Relaxed structures: MnZnCr4S8

One point defect at a time was put into MnZnCr4S8: S vacancy (next to 3 Cr and 1 Zn); Zn-on-Cr antisite. The perfect cell has 28 atoms. Its lattice was held, and the atoms relaxed.

MnZnCr4S8 (F-43m), spin-polarized, relaxed in r2SCAN:
{"group": "F-43m", "cell": {"a": 10.044}, "sites": [["Cr", "16e", 0.1247, 0.1247, 0.3753], ["Mn", "4d", 0.25, 0.25, 0.75], ["S", "16e", 0.1139, 0.1139, 0.6139], ["S", "16e", 0.1349, 0.1349, 0.1349], ["Zn", "4a", 0, 0, 0]]}

MnZnCr4S8 (F-43m), spin-polarized, relaxed in PBEsol:
{"group": "F-43m", "cell": {"a": 9.858}, "sites": [["Cr", "16e", 0.1242, 0.1242, 0.6242], ["Mn", "4c", 0.25, 0.25, 0.25], ["S", "16e", 0.1153, 0.1153, 0.3847], ["S", "16e", 0.1358, 0.1358, 0.8642], ["Zn", "4a", 0, 0, 0]]}

A neutral S vacancy (next to 3 Cr and 1 Zn) in MnZnCr4S8 (F-43m), 28-atom cell, spin-polarized, relaxed in r2SCAN:
27
Lattice="0 5.0221 5.0221 0 5.0221 -5.0221 -10.0442 0 0" pbc="T T T"
Zn -10.025 5.007 -5.007
S -6.153 3.88 -3.88
S -3.882 6.164 -3.87
Cr -3.756 3.762 -3.762
S -1.341 3.658 -3.658
S -8.653 6.353 -3.627
Mn -7.535 2.526 -2.526
Mn -2.52 7.532 -2.51
S -3.679 3.681 -1.359
Cr -3.77 1.258 -1.258
S -1.348 1.343 -1.343
S -8.653 8.649 -1.331
S -6.163 1.151 -1.151
Cr -1.252 3.763 -1.242
Cr -8.819 6.264 -1.242
S -8.884 3.871 -1.124
S -1.143 6.158 -1.136
S -3.882 8.892 -1.141
Zn -5.156 5.154 -0.132
Cr -6.271 1.263 1.215
S -1.134 3.867 1.156
S -8.884 6.146 1.151
Cr -8.779 3.748 1.274
Cr -1.252 6.264 1.259
S -3.679 6.381 1.341
S -6.373 3.649 1.373
Cr -6.271 3.807 3.76

A neutral S vacancy (next to 3 Cr and 1 Zn) in MnZnCr4S8 (F-43m), 28-atom cell, spin-polarized, relaxed in PBEsol:
27
Lattice="0 4.9289 4.9289 0 4.9289 -4.9289 -9.8578 0 0" pbc="T T T"
Zn -9.833 4.914 -4.914
S -6.046 3.796 -3.796
Cr -3.682 3.7 -3.7
S -1.323 3.58 -3.58
S -8.473 6.235 -3.54
Mn -7.381 2.467 -2.467
Mn -2.464 7.381 -2.453
S -1.341 1.328 -1.328
S -3.621 3.625 -1.345
S -8.473 8.469 -1.306
Cr -3.716 1.242 -1.242
Cr -1.235 3.7 -1.212
Cr -8.621 6.128 -1.199
S -6.068 1.111 -1.111
S -8.712 3.773 -1.108
S -1.095 6.056 -1.128
Zn -5.151 5.147 -0.218
S -3.789 1.138 1.133
Cr -6.137 1.238 1.217
S -1.129 3.778 1.151
S -8.712 6.037 1.156
Cr -1.235 6.141 1.229
S -6.262 3.586 1.343
Cr -8.623 3.673 1.255
S -3.621 6.273 1.304
Cr -6.137 3.712 3.691
S -3.789 3.795 3.791

A neutral Zn-on-Cr antisite in MnZnCr4S8 (F-43m), 28-atom cell, spin-polarized, relaxed in r2SCAN:
28
Lattice="0 5.0221 5.0221 0 5.0221 -5.0221 -10.0442 0 0" pbc="T T T"
Zn -10.018 5.005 -5.005
S -6.154 3.863 -3.863
S -3.863 6.164 -3.879
Cr -3.767 3.769 -3.769
Cr -6.271 6.272 -3.761
S -1.369 3.673 -3.673
S -8.669 6.319 -3.655
Mn -7.565 2.519 -2.519
S -1.352 1.354 -1.354
S -3.673 3.666 -1.366
Cr -3.767 1.256 -1.256
Cr -1.272 3.773 -1.266
Cr -8.79 6.283 -1.261
S -6.372 6.368 -1.346
S -8.669 8.677 -1.297
Cr -6.271 8.783 -1.25
S -6.173 1.152 -1.152
S -8.922 3.88 -1.209
S -1.159 6.179 -1.157
S -3.863 8.902 -1.142
Zn -5.01 5.004 0.018
S -1.226 3.899 1.123
S -8.922 6.231 1.142
Cr -1.272 6.288 1.249
Zn -8.77 3.75 1.272
S -6.301 3.65 1.372
S -3.673 6.388 1.356
Mn -2.509 2.53 2.492

A neutral Zn-on-Cr antisite in MnZnCr4S8 (F-43m), 28-atom cell, spin-polarized, relaxed in PBEsol:
28
Lattice="0 4.9289 4.9289 0 4.9289 -4.9289 -9.8578 0 0" pbc="T T T"
Zn -9.832 4.911 -4.911
S -6.052 3.78 -3.78
S -3.781 6.059 -3.795
Cr -3.705 3.705 -3.705
Cr -6.145 6.147 -3.696
S -1.357 3.597 -3.597
S -8.494 6.198 -3.572
Mn -7.41 2.471 -2.471
S -3.593 3.588 -1.353
S -1.337 1.337 -1.337
S -6.262 6.256 -1.328
S -8.494 8.501 -1.269
Cr -3.708 1.226 -1.226
Cr -1.236 3.711 -1.237
S -8.748 3.801 -1.219
S -1.145 6.082 -1.153
Cr -8.635 6.152 -1.223
Cr -6.145 8.625 -1.218
S -6.075 1.14 -1.14
S -3.781 8.724 -1.13
Zn -4.908 4.913 0.015
S -1.253 3.823 1.105
S -8.748 6.148 1.127
Zn -8.622 3.691 1.238
Cr -1.236 6.166 1.218
S -3.593 6.282 1.341
S -6.166 3.567 1.362
Mn -2.476 2.478 2.451
